Computed properties of La3RuAl (Fmmm)

La3RuAl was modelled from La3RuGa (Fmmm) by replacing Ga by Al.

r2SCAN: meta-GGA DFT (VASP), gave the structure
PBEsol: plane-wave DFT (VASP), relaxed for itself
PET-OMat-S: machine-learned potential, relaxed for itself

Computing times, on virtual CPUs of a shared Intel Xeon server
Method | k-points | One run
r2SCAN (VASP) | 7×7×7 | 3.5 min on 16 CPUs
PBEsol (VASP) | 7×7×7 | 3.9 min on 6 CPUs
PET-OMat-S | n/a | under 1 s on 1 CPU
One run is the wall time to compute the 10-atom cell from scratch, at fixed geometry with those k-points, plus any analysis of its bands, orbitals and charges, which differs between methods.

The density of states is a broadened average over interpolated bands, and can be 20% or more from the value at the Fermi level itself.

Method | Formation energy (eV/atom) | Volume per atom (Å³) | Bulk modulus (GPa) | Density of states at E_F (states/eV per atom)
r2SCAN | −0.350 | 27.09 | n/a | 0.67
PBEsol | −0.270 | 25.88 | n/a | 0.77
PET-OMat-S | −0.289 | 27.27 | 50 | n/a

It has no band gap in r2SCAN.

At 0 K, PET-OMat-S finds no imaginary vibration in a supercell of 40 atoms.

data_La3RuAl
_symmetry_space_group_name_H-M 'Fmmm'
_symmetry_Int_Tables_number 69
_cell_length_a 6.84
_cell_length_b 9.7
_cell_length_c 16.334
_cell_angle_alpha 90
_cell_angle_beta 90
_cell_angle_gamma 90
loop_
_atom_site_label
_atom_site_fract_x
_atom_site_fract_y
_atom_site_fract_z
Al1 0.188 0 0
Ru1 0.25 0.25 0.25
La1 0 0 0.2024
La2 0 0.2985 0.1008